Computed properties of Sc2InGaS6 (Cm)

Sc2InGaS6 was derived from Sc2InGaO6 (Cm; itself made from Ga2O3 by substitution) by replacing O by S.

ABINIT relaxed the cell in PBEsol, with PseudoDojo v0.4.1 norm-conserving pseudopotentials, a 43 Ha cutoff and 0.02 eV Gaussian smearing. That geometry also served for all-electron LDA (VWN) (FLEUR). A copy was also relaxed with the machine-learned potential SevenNet-l3i5 and PBE (GPAW).

Computing times, on virtual CPUs of a shared server
Method | k-points | One run
PBEsol (ABINIT) | 6×3×6 | 13 min on 16 CPUs
PBE (GPAW) | 6×3×6 | not given
LDA (VWN) (FLEUR) | 6×3×6 | not given
SevenNet-l3i5 | n/a | under 1 s on 1 CPU
One run is the wall time to compute the 10-atom cell from scratch, at fixed geometry with those k-points, plus any analysis of its bands, orbitals and charges, which differs between methods.

The formation energy's elemental references include the S8 molecule.

Band gap (eV): PBE gives 1.54, LDA (VWN) gives 1.32
Formation energy (eV/atom): SevenNet-l3i5 gives −1.190, PBE gives −1.202
Volume per atom (Å³): PBEsol gives 21.09, SevenNet-l3i5 gives 22.31, PBE gives 22.40
Bulk modulus (GPa): SevenNet-l3i5 gives 39
Harmonic-mean hole mass (m_e): PBE gives 0.77
Shear modulus (GPa): SevenNet-l3i5 gives 20

At 0 K, PBEsol in the program VASP finds no imaginary vibration at the zone centre.

data_Sc2InGaS6
_symmetry_space_group_name_H-M 'Cm'
_symmetry_Int_Tables_number 8
_cell_length_a 13.085
_cell_length_b 3.747
_cell_length_c 9.031
_cell_angle_alpha 90
_cell_angle_beta 107.74
_cell_angle_gamma 90
loop_
_atom_site_label
_atom_site_fract_x
_atom_site_fract_y
_atom_site_fract_z
S1 0.5048 0 0.8127
S2 0.4709 0 0.1853
S3 0.8723 0 0.4593
S4 0.1745 0 0.5566
S5 0.1983 0 0.1492
S6 0.7761 0 0.8721
Sc1 0.8431 0 0.1567
Sc2 0.1435 0 0.8486
Ga1 0.3606 0 0.6071
In1 0.6559 0 0.3526

Sc has 6 S at 2.45 to 2.79 Å; In has 6 S at 2.43 to 2.80 Å; Ga has 4 S at 2.21 to 2.34 Å.